Orthorhombic V3C2N from first principles

This crystal was modelled from Ti3C2N (Immm) by replacing Ti by V.

Our DFT code relaxed the cell in r2SCAN, with our DFT code's soft PAW datasets, plane waves to 500 eV, Gaussian smearing of 0.1 eV. A copy was also relaxed with the hybrid HSE06 (our DFT code) and PBEsol (our DFT code).

Computing times, on virtual CPUs of a shared AMD EPYC server
Method | k-points | One run
r2SCAN (our DFT code) | 14×14×14 | 1.7 min on 1 CPU
r2SCAN (VASP) | 14×14×14 | not given
PBEsol (our DFT code) | 14×14×14 | 63 s on 1 CPU
MS-PBEl (VASP) | 14×14×14 | not given
r2SCAN (our DFT code, second run) | 14×14×14 | 53 s on 1 CPU
HSE06 (our DFT code) | 11×11×11 | 43 s on 6 CPUs
HISS (our DFT code) | 11×11×11 | 44 s on 6 CPUs
PBEsol+DMFT (w2dynamics) | 14×14×14 | not given
One run is the wall time to compute the 6-atom cell from scratch, at fixed geometry with those k-points, plus any analysis of its bands, orbitals and charges, which differs between methods. DMFT's k-points and times are for primitive cells, which can have fewer atoms, and one run covers its bands and all the iterations of its loop.

The formation energy's elemental references include diamond-cubic C. HSE06 tends to make a metal's bands too wide and its moments too large, so a GGA is often nearer to measurement. The density of states is a broadened average over interpolated bands, and can be 20% or more from the value at the Fermi level itself. The k-mesh alone can make changes of about 3% in the density of states, so its trend here is hardly resolved.

The crystal is orthorhombic (Immm). Its primitive cell in POSCAR format:
V3C2N
1.0
-2.9201 -0.0006 0
0.0008 -4.12 0
-1.4596 -2.0603 4.3949
C N V
2 1 3
Direct
0.3338 0.8338 0.3324
0.6662 0.1662 0.6676
0 0.5 0
0 0 0
0.6734 0.6734 0.6531
0.3266 0.3266 0.3469

Property | Method and value
Formation energy (eV/atom) | r2SCAN gives −0.789, HSE06 gives −0.724, PBEsol gives −0.755
Volume per atom (Å³) | r2SCAN gives 8.81, HSE06 gives 8.60, PBEsol gives 8.64
Bulk modulus (GPa) | PBEsol gives 331
Density of states at E_F (states/eV per atom) | r2SCAN gives 0.61, HSE06 gives 0.42, PBEsol gives 0.61
Shear modulus (GPa) | PBEsol gives 218
Debye temperature from elasticity (K) | PBEsol gives 959

It has no band gap in r2SCAN, and the states at the Fermi level are mainly V d. It has none in HSE06 or HISS either. Dynamical mean-field theory (PBEsol+DMFT in w2dynamics; U = 5.8 eV and J = 0.64 eV on V d; a static U of 6 eV on N p) describes the paramagnet at 600 K. Such results depend on U and J, and some true Mott insulators stay metals. The paramagnet is a Fermi liquid. It has a mass enhancement of 1.3 and no large unscreened d moment.

At 0 K, r2SCAN finds it unstable, with imaginary vibration at the zone centre (down to 66i cm⁻¹), though PBEsol finds no imaginary vibration at the zone centre.